Relaxed structures: Hf2Ti2CN

The amount of V in Hf2Ti2CN was varied, by putting it in place of one Hf atom (next to 2 C and 1 N) in cells of 24 and 12 atoms. In each cell the atoms and the lattice relaxed.

Hf2Ti2CN (Pm), relaxed in TPSS (VASP):
{"group": "Pm", "cell": {"a": 5.175, "b": 3.198, "c": 5.176, "beta": 90.01}, "sites": [["C", "1b", 0.5218, 0.5, 0.4953], ["Hf", "1a", 0.2999, 0, 0.7107], ["Hf", "1b", 0.197, 0.5, 0.2093], ["N", "1a", 0.9806, 0, 0.9967], ["Ti", "1a", 0.699, 0, 0.2921], ["Ti", "1b", 0.8018, 0.5, 0.7958]]}

V substituting for Hf (next to 2 C and 1 N) in Hf2Ti2CN (Pm), 12.5% V, relaxed in PBE (VASP):
24
Lattice="-5.1909 0 5.1908 5.1177 0 5.1172 -5.1543 6.3585 0.0368" pbc="T T T"
N -0.015 0 0.101
Ti -0.996 1.565 1.089
Hf -3.626 3.18 1.522
C -2.477 1.601 2.62
C -2.536 4.836 2.567
Ti 3.59 0 3.615
Ti -1.581 3.241 3.639
Ti -1.575 0 3.651
Hf 0.964 1.585 4.035
Hf -4.191 4.773 4.071
Hf -4.124 1.572 4.152
N -0.144 0 5.162
N -5.302 3.169 5.202
N -0.148 3.19 5.166
Ti -1.113 1.578 6.18
Ti -6.267 4.78 6.217
Ti -1.032 4.794 6.243
Hf 1.494 0 6.64
V -3.623 0 6.731
Hf -3.663 3.178 6.676
C -2.572 1.522 7.721
C -2.514 4.758 7.774
Ti -1.618 3.118 8.793
Hf -4.16 4.787 9.306

V substituting for Hf (next to 2 C and 1 N) in Hf2Ti2CN (Pm), 12.5% V, relaxed in TPSS (VASP):
24
Lattice="-5.176 0 5.176 5.102 0 5.1016 -5.139 6.3422 0.0372" pbc="T T T"
N -0.013 0 0.098
Ti -0.994 1.562 1.089
Hf -3.617 3.172 1.515
C -2.472 1.597 2.612
C -2.531 4.825 2.559
Ti -1.57 0 3.646
Ti 3.583 0 3.614
Ti -1.576 3.234 3.632
Hf 0.96 1.581 4.019
Hf -4.111 1.569 4.139
Hf -4.179 4.761 4.056
N -0.138 0 5.148
N -0.144 3.181 5.15
N -5.283 3.162 5.187
Ti -1.112 1.575 6.163
Ti -6.251 4.768 6.2
Ti -1.031 4.78 6.228
Hf 1.488 0 6.618
V -3.619 0 6.705
Hf -3.654 3.17 6.654
C -2.568 1.517 7.697
C -2.509 4.745 7.751
Ti -1.613 3.109 8.771
Hf -4.148 4.773 9.278

V substituting for Hf (next to 2 C and 1 N) in Hf2Ti2CN (Pm), 25% V, relaxed in PBE (VASP):
12
Lattice="-5.1179 3.1503 0.0782 5.1179 3.1503 -0.0782 0.0773 3.1503 -5.1173" pbc="T T T"
N 0.059 3.15 -5.021
Ti -0.966 4.708 -4.062
Ti -0.966 7.893 -4.062
Hf 1.575 6.301 -3.651
V -3.513 6.301 -3.515
C 2.659 4.662 -2.629
C -2.459 4.79 -2.55
Ti 3.619 3.15 -1.558
Ti -1.521 3.15 -1.515
Hf 1.049 1.562 -1.07
Hf 1.049 4.739 -1.07
N -0.121 3.15 -0.001

V substituting for Hf (next to 2 C and 1 N) in Hf2Ti2CN (Pm), 25% V, relaxed in TPSS (VASP):
12
Lattice="-5.1037 3.1426 0.079 5.1037 3.1426 -0.079 0.0782 3.1426 -5.1007" pbc="T T T"
N 0.063 3.143 -5.006
Ti -0.962 4.698 -4.044
Ti -0.962 7.872 -4.044
Hf 1.572 6.285 -3.644
V -3.507 6.285 -3.507
C 2.65 4.65 -2.621
C -2.453 4.778 -2.542
Ti -1.518 3.143 -1.507
Ti 3.611 3.143 -1.542
Hf 1.046 1.559 -1.072
Hf 1.046 4.726 -1.072
N -0.117 3.143 -0.002
